Relaxed structures: MnRh2Ni6

In MnRh2Ni6, every Ni atom was replaced by Cu, Pd or Pt. Each began in the structure of MnRh2Ni6, and the atoms and the lattice relaxed within its symmetry.

MnRh2Ni6 (C2/m), spin-polarized, relaxed in r2SCAN (doubtful):
{"group": "C2/m", "cell": {"a": 10.891, "b": 3.565, "c": 5.727, "beta": 108.53}, "sites": [["Mn", "2a", 0, 0, 0], ["Ni", "4i", 0.1163, 0, 0.6727], ["Ni", "4i", 0.1715, 0.5, 0.9978], ["Ni", "4i", 0.2243, 0, 0.3306], ["Rh", "4i", 0.0597, 0.5, 0.3372]]}

MnRh2Cu6 (C2/m), spin-polarized, relaxed in r2SCAN:
{"group": "C2/m", "cell": {"a": 10.966, "b": 3.642, "c": 5.843, "beta": 108.22}, "sites": [["Cu", "4i", 0.1158, 0, 0.6667], ["Cu", "4i", 0.1733, 0.5, 0.9999], ["Cu", "4i", 0.2253, 0, 0.3352], ["Mn", "2a", 0, 0, 0], ["Rh", "4i", 0.054, 0.5, 0.3254]]}

MnRh2Pd6 (C2/m), spin-polarized, not the ground state, relaxed in r2SCAN (doubtful):
{"group": "C2/m", "cell": {"a": 11.633, "b": 3.9, "c": 6.134, "beta": 108.25}, "sites": [["Mn", "2a", 0, 0, 0], ["Pd", "4i", 0.1091, 0, 0.6715], ["Pd", "4i", 0.1607, 0.5, 0.0006], ["Pd", "4i", 0.2196, 0, 0.3322], ["Rh", "4i", 0.0566, 0.5, 0.342]]}

MnRh2Pt6 (C2/m), spin-polarized, not the ground state, relaxed in r2SCAN (doubtful):
{"group": "C2/m", "cell": {"a": 11.751, "b": 3.881, "c": 6.174, "beta": 108.91}, "sites": [["Mn", "2a", 0, 0, 0], ["Pt", "4i", 0.1095, 0, 0.674], ["Pt", "4i", 0.1594, 0.5, 0.002], ["Pt", "4i", 0.2204, 0, 0.3316], ["Rh", "4i", 0.0546, 0.5, 0.3374]]}

MnRh2Pt6 (C2/m), held on the lattice of MnRh2Ni6, spin-polarized, relaxed in PBEsol:
{"group": "C2/m", "cell": {"a": 10.733, "b": 3.53, "c": 5.656, "beta": 108.59}, "sites": [["Mn", "2a", 0, 0, 0], ["Pt", "4i", 0.1088, 0, 0.6724], ["Pt", "4i", 0.1596, 0.5, 0.0017], ["Pt", "4i", 0.2192, 0, 0.3305], ["Rh", "4i", 0.0537, 0.5, 0.3297]]}

MnRh2Pt6 (C2/m), held on the lattice of MnRh2Ni6, spin-polarized, relaxed in r2SCAN (doubtful):
{"group": "C2/m", "cell": {"a": 10.89, "b": 3.565, "c": 5.728, "beta": 108.53}, "sites": [["Mn", "2a", 0, 0, 0], ["Pt", "4i", 0.1092, 0, 0.6725], ["Pt", "4i", 0.1597, 0.5, 0.0014], ["Pt", "4i", 0.2197, 0, 0.3308], ["Rh", "4i", 0.0541, 0.5, 0.3323]]}
